ZrSn2 (Cmcm)

This crystal was derived from ZrSi2 (Cmcm) by replacing Si by Ge, then replacing Ge by Sn.

How was it computed?
Structure relaxed by r2SCAN in our DFT code. Relaxed separately: the hybrid HSE06 (our DFT code), PBEsol (our DFT code) and the machine-learned potential MACE-MPA-0.

Computing times, on virtual CPUs of a shared AMD EPYC server
Method | k-points | One run
r2SCAN (our DFT code) | 9×9×5 | 70 s on 1 CPU
PBEsol (our DFT code) | 9×9×5 | 42 s on 1 CPU
LAK (VASP) | 9×9×5 | not given
HSE06 (our DFT code) | 7×7×4 | 43 s on 4 CPUs
MACE-MPA-0 | n/a | under 1 s on 1 CPU
One run is the wall time to compute the 6-atom cell from scratch, at fixed geometry with those k-points, plus any analysis of its bands, orbitals and charges, which differs between methods.

HSE06 tends to make a metal's bands too wide and its moments too large, so a GGA is often nearer to measurement. The density of states is a broadened average over interpolated bands, and can be 20% or more from the value at the Fermi level itself.

What does the calculation predict?
Formation energy (eV/atom): r2SCAN gives −0.422, HSE06 gives −0.452, PBEsol gives −0.503, MACE-MPA-0 gives −0.420
Volume per atom (Å³): r2SCAN gives 23.11, HSE06 gives 22.83, PBEsol gives 22.41, MACE-MPA-0 gives 23.08
Bulk modulus (GPa): HSE06 gives 92, PBEsol gives 94, MACE-MPA-0 gives 95
Density of states at E_F (states/eV per atom): r2SCAN gives 0.31, HSE06 gives 0.28, PBEsol gives 0.35
Shear modulus (GPa): HSE06 gives 56, PBEsol gives 53, MACE-MPA-0 gives 57
Debye temperature from elasticity (K): HSE06 gives 310, PBEsol gives 300, MACE-MPA-0 gives 311
Highest phonon at Γ (cm⁻¹): r2SCAN gives 195, HSE06 gives 200, PBEsol gives 198, MACE-MPA-0 gives 194

It has no band gap in r2SCAN, and the states at the Fermi level are mainly Zr d and Sn p. It has none in HSE06 either.

What has been measured?
A sample of this composition has been made, with a cell that fits Fddd (Pérez et al., 2008).

What is known of its stability?
At 0 K, r2SCAN finds no imaginary vibration at the zone centre.

Where are the atoms?
Orthorhombic, Cmcm (No. 63), with a = 4.147 Å, b = 15.911 Å, c = 4.204 Å
Sn 4c (0, 0.5651, 1/4), 4c (0, 1/4, 1/4)
Zr 4c (0, 0.1041, 3/4)